Crystal record: Hf3Ta5C5 (Cm)

Hf3Ta5C5 was modelled from Hf8C5 (R-3m; itself made from Ti8C5 by substitution) by replacing 62.5% of the Hf by Ta in an ordered pattern.

Method
The geometry is from PBEsol (420 eV cutoff) under symmetry constraints. Values from the machine-learned potential MACE-MPA-0 follow a separate relaxation.

Computing times, on virtual CPUs of a shared Intel Xeon (Granite Rapids) server
Method | k-points | One run
PBEsol | 6×6×6 | 3.5 min on 2 CPUs
r2SCAN | 6×6×6 | 5.2 min on 1 CPU
MACE-MPA-0 | n/a | under 1 s on 1 CPU
One run is the wall time to compute the 13-atom cell from scratch, at fixed geometry with those k-points, plus any analysis of its bands, orbitals and charges, which differs between methods.

The density of states is a broadened average over interpolated bands, and can be 20% or more from the value at the Fermi level itself. The formation energy's elemental references include diamond-cubic C.

Structure
Monoclinic, Cm (No. 8), with a = 10.879 Å, b = 6.275 Å, c = 6.234 Å, β = 124.5°
C 2a (0.0002, 0, 0.500), 4b (0.2500, 0.247, 0.002), 2a (0.4971, 0, 0.498), 2a (0.0027, 0, 0.004)
Ta 4b (0.0093, 0.243, 0.753), 2a (0.2497, 0, 0.241), 4b (0.4908, 0.256, 0.247)
Hf 2a (0.7501, 0, 0.753), 2a (0.2538, 0, 0.745), 2a (0.7462, 0, 0.254)

Stability
At 0 K, MACE-MPA-0 finds no imaginary vibration at the zone centre. Its PBEsol energy of mixing from Hf8C5 and Ta8C5 in the R-3m structure is −21 meV/atom.

Properties
Property | Method and value
Formation energy (eV/atom) | PBEsol gives −0.722, MACE-MPA-0 gives −0.695
Volume per atom (Å³) | PBEsol gives 13.49, MACE-MPA-0 gives 13.75
Bulk modulus (GPa) | MACE-MPA-0 gives 226
Density of states within 0.4 eV of E_F (states/eV per atom) | PBEsol gives 0.40

It has no band gap in PBEsol, and the states at the Fermi level are mainly Ta d and Hf d.